Relaxed structures: PdPtSi2

A uniaxial stress strained PdPtSi2 along [100]. Positive strain is tensile. The atoms and the rest of the lattice relaxed, so that the only stress is the imposed one.

PdPtSi2 (P4mm), relaxed in SOGGA (VASP):
{"group": "P4mm", "cell": {"a": 3.357, "c": 4.955}, "sites": [["Pd", "1a", 0, 0, 0.1682], ["Pt", "1b", 0.5, 0.5, 0.8314], ["Si", "1a", 0, 0, 0.6603], ["Si", "1b", 0.5, 0.5, 0.34]]}

PdPtSi2 (P4mm), relaxed in AM05 (VASP):
{"group": "P4mm", "cell": {"a": 3.363, "c": 4.959}, "sites": [["Pd", "1a", 0, 0, 0.1689], ["Pt", "1b", 0.5, 0.5, 0.8306], ["Si", "1a", 0, 0, 0.6608], ["Si", "1b", 0.5, 0.5, 0.3397]]}

PdPtSi2 (P4mm), relaxed in HSE03 (our DFT code):
{"group": "P4mm", "cell": {"a": 3.397, "c": 4.94}, "sites": [["Pd", "1a", 0, 0, 0.1696], ["Pt", "1b", 0.5, 0.5, 0.8298], ["Si", "1a", 0, 0, 0.662], ["Si", "1b", 0.5, 0.5, 0.3386]]}

PdPtSi2 (P4mm), -1% uniaxial strain along [100], relaxed in r2SCAN (our DFT code):
{"group": "Pmm2", "cell": {"a": 3.373, "b": 3.428, "c": 4.957}, "sites": [["Pd", "1a", 0, 0, 0.1715], ["Pt", "1d", 0.5, 0.5, 0.8277], ["Si", "1a", 0, 0, 0.6633], ["Si", "1d", 0.5, 0.5, 0.3375]]}

PdPtSi2 (P4mm), -1% uniaxial strain along [100], relaxed in PBEsol (our DFT code):
{"group": "Pmm2", "cell": {"a": 3.344, "b": 3.401, "c": 4.966}, "sites": [["Pd", "1a", 0, 0, 0.17], ["Pt", "1d", 0.5, 0.5, 0.8296], ["Si", "1a", 0, 0, 0.6622], ["Si", "1d", 0.5, 0.5, 0.3382]]}

PdPtSi2 (P4mm), -1% uniaxial strain along [100], relaxed in SOGGA (VASP):
{"group": "Pmm2", "cell": {"a": 3.323, "b": 3.381, "c": 4.961}, "sites": [["Pd", "1a", 0, 0, 0.1684], ["Pt", "1d", 0.5, 0.5, 0.8313], ["Si", "1a", 0, 0, 0.6602], ["Si", "1d", 0.5, 0.5, 0.3401]]}

PdPtSi2 (P4mm), -1% uniaxial strain along [100], relaxed in HSE06 (our DFT code):
{"group": "Pmm2", "cell": {"a": 3.359, "b": 3.422, "c": 4.939}, "sites": [["Pd", "1a", 0, 0, 0.1693], ["Pt", "1d", 0.5, 0.5, 0.83], ["Si", "1a", 0, 0, 0.6618], ["Si", "1d", 0.5, 0.5, 0.3389]]}

PdPtSi2 (P4mm), -1% uniaxial strain along [100], relaxed in HSE03 (our DFT code):
{"group": "Pmm2", "cell": {"a": 3.362, "b": 3.425, "c": 4.944}, "sites": [["Pd", "1a", 0, 0, 0.1697], ["Pt", "1d", 0.5, 0.5, 0.8297], ["Si", "1a", 0, 0, 0.662], ["Si", "1d", 0.5, 0.5, 0.3386]]}

PdPtSi2 (P4mm), -0.5% uniaxial strain along [100], relaxed in r2SCAN (our DFT code):
{"group": "Pmm2", "cell": {"a": 3.39, "b": 3.417, "c": 4.954}, "sites": [["Pd", "1a", 0, 0, 0.1714], ["Pt", "1d", 0.5, 0.5, 0.8278], ["Si", "1a", 0, 0, 0.6633], ["Si", "1d", 0.5, 0.5, 0.3375]]}

PdPtSi2 (P4mm), -0.5% uniaxial strain along [100], relaxed in PBEsol (our DFT code):
{"group": "Pmm2", "cell": {"a": 3.361, "b": 3.389, "c": 4.963}, "sites": [["Pd", "1a", 0, 0, 0.1699], ["Pt", "1d", 0.5, 0.5, 0.8297], ["Si", "1a", 0, 0, 0.6622], ["Si", "1d", 0.5, 0.5, 0.3382]]}

PdPtSi2 (P4mm), -0.5% uniaxial strain along [100], relaxed in SOGGA (VASP):
{"group": "Pmm2", "cell": {"a": 3.34, "b": 3.369, "c": 4.958}, "sites": [["Pd", "1a", 0, 0, 0.1683], ["Pt", "1d", 0.5, 0.5, 0.8313], ["Si", "1a", 0, 0, 0.6603], ["Si", "1d", 0.5, 0.5, 0.3401]]}

PdPtSi2 (P4mm), -0.5% uniaxial strain along [100], relaxed in HSE06 (our DFT code):
{"group": "Pmm2", "cell": {"a": 3.376, "b": 3.408, "c": 4.937}, "sites": [["Pd", "1a", 0, 0, 0.1693], ["Pt", "1d", 0.5, 0.5, 0.8301], ["Si", "1a", 0, 0, 0.6618], ["Si", "1d", 0.5, 0.5, 0.3389]]}

PdPtSi2 (P4mm), -0.5% uniaxial strain along [100], relaxed in HSE03 (our DFT code):
{"group": "Pmm2", "cell": {"a": 3.379, "b": 3.411, "c": 4.941}, "sites": [["Pd", "1a", 0, 0, 0.1696], ["Pt", "1d", 0.5, 0.5, 0.8297], ["Si", "1a", 0, 0, 0.662], ["Si", "1d", 0.5, 0.5, 0.3387]]}

PdPtSi2 (P4mm), +0.5% uniaxial strain along [100], relaxed in r2SCAN (our DFT code):
{"group": "Pmm2", "cell": {"a": 3.398, "b": 3.424, "c": 4.946}, "sites": [["Pd", "1a", 0, 0, 0.8287], ["Pt", "1d", 0.5, 0.5, 0.1721], ["Si", "1a", 0, 0, 0.3365], ["Si", "1d", 0.5, 0.5, 0.6627]]}

PdPtSi2 (P4mm), +0.5% uniaxial strain along [100], relaxed in PBEsol (our DFT code):
{"group": "Pmm2", "cell": {"a": 3.367, "b": 3.395, "c": 4.956}, "sites": [["Pd", "1a", 0, 0, 0.8302], ["Pt", "1d", 0.5, 0.5, 0.1702], ["Si", "1a", 0, 0, 0.3376], ["Si", "1d", 0.5, 0.5, 0.662]]}

PdPtSi2 (P4mm), +0.5% uniaxial strain along [100], relaxed in SOGGA (VASP):
{"group": "Pmm2", "cell": {"a": 3.346, "b": 3.373, "c": 4.953}, "sites": [["Pd", "1a", 0, 0, 0.8318], ["Pt", "1d", 0.5, 0.5, 0.1686], ["Si", "1a", 0, 0, 0.3396], ["Si", "1d", 0.5, 0.5, 0.66]]}

PdPtSi2 (P4mm), +0.5% uniaxial strain along [100], relaxed in HSE06 (our DFT code):
{"group": "Pmm2", "cell": {"a": 3.379, "b": 3.41, "c": 4.935}, "sites": [["Pd", "1a", 0, 0, 0.8308], ["Pt", "1d", 0.5, 0.5, 0.1699], ["Si", "1a", 0, 0, 0.3382], ["Si", "1d", 0.5, 0.5, 0.6612]]}

PdPtSi2 (P4mm), +0.5% uniaxial strain along [100], relaxed in HSE03 (our DFT code):
{"group": "Pmm2", "cell": {"a": 3.382, "b": 3.413, "c": 4.939}, "sites": [["Pd", "1a", 0, 0, 0.8305], ["Pt", "1d", 0.5, 0.5, 0.1702], ["Si", "1a", 0, 0, 0.3379], ["Si", "1d", 0.5, 0.5, 0.6614]]}

PdPtSi2 (P4mm), +1% uniaxial strain along [100], relaxed in r2SCAN (our DFT code):
{"group": "Pmm2", "cell": {"a": 3.388, "b": 3.441, "c": 4.942}, "sites": [["Pd", "1a", 0, 0, 0.8288], ["Pt", "1d", 0.5, 0.5, 0.1721], ["Si", "1a", 0, 0, 0.3364], ["Si", "1d", 0.5, 0.5, 0.6628]]}

PdPtSi2 (P4mm), +1% uniaxial strain along [100], relaxed in PBEsol (our DFT code):
{"group": "Pmm2", "cell": {"a": 3.356, "b": 3.412, "c": 4.954}, "sites": [["Pd", "1a", 0, 0, 0.8303], ["Pt", "1d", 0.5, 0.5, 0.1702], ["Si", "1a", 0, 0, 0.3375], ["Si", "1d", 0.5, 0.5, 0.662]]}

PdPtSi2 (P4mm), +1% uniaxial strain along [100], relaxed in SOGGA (VASP):
{"group": "Pmm2", "cell": {"a": 3.334, "b": 3.39, "c": 4.951}, "sites": [["Pd", "1a", 0, 0, 0.8318], ["Pt", "1d", 0.5, 0.5, 0.1686], ["Si", "1a", 0, 0, 0.3395], ["Si", "1d", 0.5, 0.5, 0.6601]]}

PdPtSi2 (P4mm), +1% uniaxial strain along [100], relaxed in AM05 (VASP):
{"group": "Pmm2", "cell": {"a": 3.341, "b": 3.396, "c": 4.954}, "sites": [["Pd", "1a", 0, 0, 0.8311], ["Pt", "1d", 0.5, 0.5, 0.1694], ["Si", "1a", 0, 0, 0.339], ["Si", "1d", 0.5, 0.5, 0.6604]]}

PdPtSi2 (P4mm), +1% uniaxial strain along [100], relaxed in HSE06 (our DFT code):
{"group": "Pmm2", "cell": {"a": 3.365, "b": 3.426, "c": 4.934}, "sites": [["Pd", "1a", 0, 0, 0.8308], ["Pt", "1d", 0.5, 0.5, 0.1699], ["Si", "1a", 0, 0, 0.3381], ["Si", "1d", 0.5, 0.5, 0.6612]]}

PdPtSi2 (P4mm), +1% uniaxial strain along [100], relaxed in HSE03 (our DFT code):
{"group": "Pmm2", "cell": {"a": 3.368, "b": 3.43, "c": 4.939}, "sites": [["Pd", "1a", 0, 0, 0.8305], ["Pt", "1d", 0.5, 0.5, 0.1702], ["Si", "1a", 0, 0, 0.3379], ["Si", "1d", 0.5, 0.5, 0.6614]]}

PdPtSi2 (P4mm), +1% uniaxial strain along [100], other dimensions held, relaxed in r2SCAN (our DFT code):
{"group": "Pmm2", "cell": {"a": 3.407, "b": 3.441, "c": 4.95}, "sites": [["Pd", "1a", 0, 0, 0.8285], ["Pt", "1d", 0.5, 0.5, 0.1724], ["Si", "1a", 0, 0, 0.336], ["Si", "1d", 0.5, 0.5, 0.6631]]}

PdPtSi2 (P4mm), +1% uniaxial strain along [100], other dimensions held, relaxed in PBEsol (our DFT code):
{"group": "Pmm2", "cell": {"a": 3.378, "b": 3.412, "c": 4.959}, "sites": [["Pd", "1a", 0, 0, 0.8301], ["Pt", "1d", 0.5, 0.5, 0.1705], ["Si", "1a", 0, 0, 0.337], ["Si", "1d", 0.5, 0.5, 0.6624]]}

PdPtSi2 (P4mm), +1% uniaxial strain along [100], other dimensions held, relaxed in SOGGA (VASP):
{"group": "Pmm2", "cell": {"a": 3.356, "b": 3.39, "c": 4.956}, "sites": [["Pd", "1a", 0, 0, 0.8317], ["Pt", "1d", 0.5, 0.5, 0.1689], ["Si", "1a", 0, 0, 0.339], ["Si", "1d", 0.5, 0.5, 0.6605]]}

PdPtSi2 (P4mm), +1% uniaxial strain along [100], other dimensions held, relaxed in HSE06 (our DFT code):
{"group": "Pmm2", "cell": {"a": 3.393, "b": 3.426, "c": 4.936}, "sites": [["Pd", "1a", 0, 0, 0.8308], ["Pt", "1d", 0.5, 0.5, 0.17], ["Si", "1a", 0, 0, 0.3376], ["Si", "1d", 0.5, 0.5, 0.6616]]}

PdPtSi2 (P4mm), +1% uniaxial strain along [100], other dimensions held, relaxed in HSE03 (our DFT code):
{"group": "Pmm2", "cell": {"a": 3.396, "b": 3.43, "c": 4.94}, "sites": [["Pd", "1a", 0, 0, 0.8305], ["Pt", "1d", 0.5, 0.5, 0.1703], ["Si", "1a", 0, 0, 0.3374], ["Si", "1d", 0.5, 0.5, 0.6618]]}
